Relaxed structures: TaNbS2Se2

The amount of As in TaNbS2Se2 was varied, by putting it in place of one S atom (next to 3 Nb) in cells of 54, 24 and 12 atoms. In each cell the atoms and the lattice relaxed.

As substituting for S (next to 3 Nb) in TaNbS2Se2 (P3m1), 5.56% As, relaxed in PBE+D3(BJ) (VASP):
{"group": "R3m", "cell": {"a": 10.149, "c": 36.87}, "sites": [["As", "3a", 0, 0, 0.2127], ["Nb", "9b", 0.0778, 0.5389, 0.9133], ["Nb", "9b", 0.107, 0.2139, 0.5819], ["Nb", "9b", 0.1106, 0.2212, 0.9151], ["S", "3a", 0, 0, 0.5395], ["S", "3a", 0, 0, 0.8743], ["S", "9b", 0.1092, 0.5546, 0.708], ["S", "9b", 0.1093, 0.5546, 0.3744], ["S", "9b", 0.1099, 0.2199, 0.3731], ["S", "18c", 0.009, 0.3364, 0.5399], ["Se", "3a", 0, 0, 0.283], ["Se", "3a", 0, 0, 0.63], ["Se", "3a", 0, 0, 0.962], ["Se", "9b", 0.1104, 0.2208, 0.4623], ["Se", "9b", 0.1107, 0.5554, 0.4616], ["Se", "9b", 0.1109, 0.2217, 0.1277], ["Se", "18c", 0.0029, 0.3342, 0.6287], ["Ta", "3a", 0, 0, 0.0809], ["Ta", "3a", 0, 0, 0.4149], ["Ta", "3a", 0, 0, 0.7483], ["Ta", "18c", 0.0003, 0.3391, 0.0817]]}

As substituting for S (next to 3 Nb) in TaNbS2Se2 (P3m1), 12.5% As, relaxed in PBE+D3(BJ) (VASP):
{"group": "P3m1", "cell": {"a": 6.763, "c": 12.236}, "sites": [["As", "1a", 0, 0, 0.618], ["Nb", "1b", "1/3", "2/3", 0.7454], ["Nb", "3d", 0.3507, 0.1754, 0.7419], ["S", "1b", "1/3", "2/3", 0.1204], ["S", "3d", 0.0046, 0.5023, 0.6194], ["S", "3d", 0.3359, 0.168, 0.1228], ["Se", "1a", 0, 0, 0.8761], ["Se", "1b", "1/3", "2/3", 0.3887], ["Se", "3d", 0.001, 0.5005, 0.8871], ["Se", "3d", 0.3326, 0.1663, 0.3853], ["Ta", "1a", 0, 0, 0.2436], ["Ta", "3d", 0.0062, 0.5031, 0.2462]]}

As substituting for S (next to 3 Nb) in TaNbS2Se2 (P3m1), 25% As, relaxed in PBE+D3(BJ) (VASP):
12
Lattice="3.3338 0 0 -1.6669 2.8871 0 0 0 25.0284" pbc="T T T"
S 1.667 0.962 1.431
Ta 0 0 2.955
Se 1.667 0.962 4.696
As 0 0 7.553
Nb 1.667 0.962 9.486
Se 0 0 11.207
S 1.667 0.962 14.129
Ta 0 0 15.659
Se 1.667 0.962 17.395
S 0 0 20.292
Nb 1.667 0.962 21.813
Se 0 0 23.555
